Monoclinic NbNi5O8 from first principles

The starting structure is that of Co5SbO8 (R-3m), with Co replaced by Ni, and Sb replaced by Nb.

Method
VASP relaxed the atoms and the lattice in PBE+U, with PBE PAW potentials (O, Ni_pv, Nb_pv), a 520 eV cutoff, Gaussian smearing of 0.05 eV, U = 6.2 eV on Ni d and 5×5×5 k-points along the computed cell's own vectors. r2SCAN was run once at that geometry, with no U, from the same starting spins. The spins are collinear and spin–orbit coupling is left out, so no moment has an orbital part. An atom's moment is the part within a sphere round it, so the atoms' moments needn't add up to the cell's. In a test, such moments on V to Ni lay typically 0.2 to 0.4 μB from measured ordered moments. In a test, a search of spin orders like the one below ended with antiparallel spins for three in four known antiferromagnets, and with parallel ones for seven in eight ferromagnets.

Computing times, on virtual CPUs of a shared server
Method | k-points | Work | Runs | Total CPU time
PBE+U (VASP) | 5×5×5 | 1 cell of 14 atoms, relaxed | 41 | 55 h
r2SCAN (VASP) | 5×5×5 | 1 cell of 14 atoms, fixed geometry | 1 | 85 min
A total includes any relaxation, mostly from another method's geometry, and further runs for band edges, spin states, other properties or references, whose cells and meshes can differ.

In a metal, r2SCAN tends to overstate moments. The PBE+U formation energy is against the pure elements, each relaxed by the same method but with no U on Ni. It includes the fitted corrections of Wang et al. (2021) that the Materials Project uses: −0.687 eV for each O and −2.541 eV for each Ni. In a test on known compounds, such values lay typically 0.05 eV per atom from measured enthalpies, and over 0.18 in one case of ten. It doesn't show whether the crystal is stable against other compounds.

Structure
The crystal is monoclinic, C2/m (No. 12), with a = 10.225 Å, b = 6.181 Å, c = 6.024 Å, β = 125.5°. These and the sites are of the conventional cell, and the computed one has 14 atoms.

Element | Site | Position | Spin moment in PBE+U (μB) | Spin moment in r2SCAN (μB)
O | 8j | 0.0000, 0.2253, 0.7572 | 0.00 | 0.02
O | 4i | 0.2422, 0, 0.2523 | 0.00 | 0.02
O | 4i | 0.2409, 0, 0.7113 | −0.15 | −0.06
Ni | 4i | 0.3765, 0, 0.1142 | −1.81 | −1.68
Ni | 4f | 1/4, 1/4, 1/2 | 1.69 | 1.50
Ni | 2c | 0, 0, 1/2 | 1.65 | 1.43
Nb | 2a | 0, 0, 0 | 0.01 | 0.02

Results
Property | Method and value
Net spin moment of the 14-atom cell | PBE+U gives 1.00 μB, r2SCAN gives 1.00 μB
Formation energy | PBE+U gives −1.581 eV/atom
Volume | PBE+U gives 11.06 Å³ per atom

In PBE+U the state given has antiparallel spins that don't cancel, and no gap or one of under 0.1 eV. Its spins started with sizes of 3 μB on Ni. The crystal was first relaxed from a start with parallel spins, and two other patterns of signs were then tried at that geometry. The lower lay 78 meV per atom of Ni below the first state, so it was relaxed in its turn and was taken further. The first had parallel spins, with a net moment of 11.00 μB for this cell. An order that wasn't tried may lie lower. While the symmetry was kept, the lowest of these states had partly filled d levels and no gap. So it was relaxed again with no symmetry, which lets the d orbitals fill otherwise. That lowered it by 88 meV per atom, and gave the structure and values here. The orders weren't compared again. Any distortions of under 0.02 Å were then averaged out. The crystal started in the space group R-3m and ended in C2/m. That change may belong to this one state at 0 K, and need not be seen in a sample.